Crystal record: CdHg4SeS4 (P1)

This crystal was built from CdHg4Te5 (I-4; itself made from HgTe by substitution) by replacing Te by Se, then replacing 80% of the Se by S in an ordered pattern.

r2SCAN: meta-GGA DFT (VASP), gave the structure
HSE06: hybrid DFT (VASP), at the r2SCAN geometry
PBEsol: plane-wave DFT (VASP), relaxed for itself
PET-OMAD-S: machine-learned potential, relaxed for itself

Computing times, on virtual CPUs of a shared Intel Xeon server
Method | k-points | One run
r2SCAN (VASP) | 5×5×5 | 3.5 min on 8 CPUs
PBEsol (VASP) | 5×5×5 | 4.6 min on 2 CPUs
HSE06 (VASP) | 3×3×3 | 7.1 min on 16 CPUs
PET-OMAD-S | n/a | under 1 s on 1 CPU
One run is the wall time to compute the 10-atom cell from scratch, at fixed geometry with those k-points, plus any analysis of its bands, orbitals and charges, which differs between methods.

Spin-orbit coupling is left out of the properties listed below, though the crystal holds Hg. The formation energy's elemental references include the S8 molecule.

Method | Band gap (eV) | Formation energy (eV/atom) | Volume per atom (Å³) | Bulk modulus (GPa)
r2SCAN | 0.00 | −0.316 | 26.68 | n/a
HSE06 | 0.59 | n/a | n/a | n/a
PBEsol | 0.00 | −0.261 | 26.03 | n/a
PET-OMAD-S | n/a | −0.272 | 25.85 | 56

It has no band gap in r2SCAN.

At 0 K, PET-OMAD-S finds no imaginary vibration in a supercell of 80 atoms.

The crystal is triclinic (P1). Its primitive cell in fractional coordinates:
a, b, c = 7.321, 7.321, 7.317 Å; α, β, γ = 99.62°, 99.6°, 131.8°
Cd 0.4856 0.4949 0.0015
S 0.4513 0.3548 0.3005
S 0.2513 0.748 0.4968
S 0.0494 0.151 0.6993
S 0.6509 0.947 0.1031
Se 0.8461 0.5481 0.8999
Hg 0.908 0.7076 0.5927
Hg 0.6928 0.0844 0.7996
Hg 0.3139 0.9148 0.2059
Hg 0.1006 0.2995 0.4008

Cd has 3 S at 2.55 and 1 Se at 2.65 Å.